Relaxed structures: BaAuAl6

In BaAuAl6, every Au atom was replaced by Cu, Rh or Pt. Each began in the structure of BaAuAl6, and the atoms and the lattice relaxed within its symmetry.

BaAuAl6 (P4/mmm), relaxed in SOGGA (VASP):
{"group": "P4/mmm", "cell": {"a": 4.417, "c": 8.439}, "sites": [["Al", "2h", 0.5, 0.5, 0.1533], ["Al", "4i", 0, 0.5, 0.3315], ["Au", "1b", 0, 0, 0.5], ["Ba", "1a", 0, 0, 0]]}

BaAuAl6 (P4/mmm), relaxed in rSCAN (GPAW):
{"group": "P4/mmm", "cell": {"a": 4.471, "c": 8.493}, "sites": [["Al", "2h", 0.5, 0.5, 0.1561], ["Al", "4i", 0, 0.5, 0.3322], ["Au", "1b", 0, 0, 0.5], ["Ba", "1a", 0, 0, 0]]}

BaCuAl6 (P4/mmm), relaxed in PBEsol (our DFT code):
{"group": "P4/mmm", "cell": {"a": 4.375, "c": 8.326}, "sites": [["Al", "2h", 0.5, 0.5, 0.1562], ["Al", "4i", 0, 0.5, 0.3388], ["Ba", "1a", 0, 0, 0], ["Cu", "1b", 0, 0, 0.5]]}

BaCuAl6 (P4/mmm), relaxed in SOGGA (VASP):
{"group": "P4/mmm", "cell": {"a": 4.359, "c": 8.321}, "sites": [["Al", "2h", 0.5, 0.5, 0.1556], ["Al", "4i", 0, 0.5, 0.3387], ["Ba", "1a", 0, 0, 0], ["Cu", "1b", 0, 0, 0.5]]}

BaCuAl6 (P4/mmm), relaxed in rSCAN (GPAW):
{"group": "P4/mmm", "cell": {"a": 4.418, "c": 8.35}, "sites": [["Al", "2h", 0.5, 0.5, 0.1588], ["Al", "4i", 0, 0.5, 0.3396], ["Ba", "1a", 0, 0, 0], ["Cu", "1b", 0, 0, 0.5]]}

BaRhAl6 (P4/mmm), relaxed in SOGGA (VASP):
{"group": "P4/mmm", "cell": {"a": 4.312, "c": 8.565}, "sites": [["Al", "2h", 0.5, 0.5, 0.1521], ["Al", "4i", 0, 0.5, 0.3426], ["Ba", "1a", 0, 0, 0], ["Rh", "1b", 0, 0, 0.5]]}

BaRhAl6 (P4/mmm), relaxed in rSCAN (GPAW):
{"group": "P4/mmm", "cell": {"a": 4.37, "c": 8.579}, "sites": [["Al", "2h", 0.5, 0.5, 0.1549], ["Al", "4i", 0, 0.5, 0.3432], ["Ba", "1a", 0, 0, 0], ["Rh", "1b", 0, 0, 0.5]]}

BaPtAl6 (P4/mmm), relaxed in SOGGA (VASP):
{"group": "P4/mmm", "cell": {"a": 4.363, "c": 8.471}, "sites": [["Al", "2h", 0.5, 0.5, 0.1537], ["Al", "4i", 0, 0.5, 0.3382], ["Ba", "1a", 0, 0, 0], ["Pt", "1b", 0, 0, 0.5]]}

BaPtAl6 (P4/mmm), relaxed in rSCAN (GPAW):
{"group": "P4/mmm", "cell": {"a": 4.412, "c": 8.508}, "sites": [["Al", "2h", 0.5, 0.5, 0.1561], ["Al", "4i", 0, 0.5, 0.3393], ["Ba", "1a", 0, 0, 0], ["Pt", "1b", 0, 0, 0.5]]}
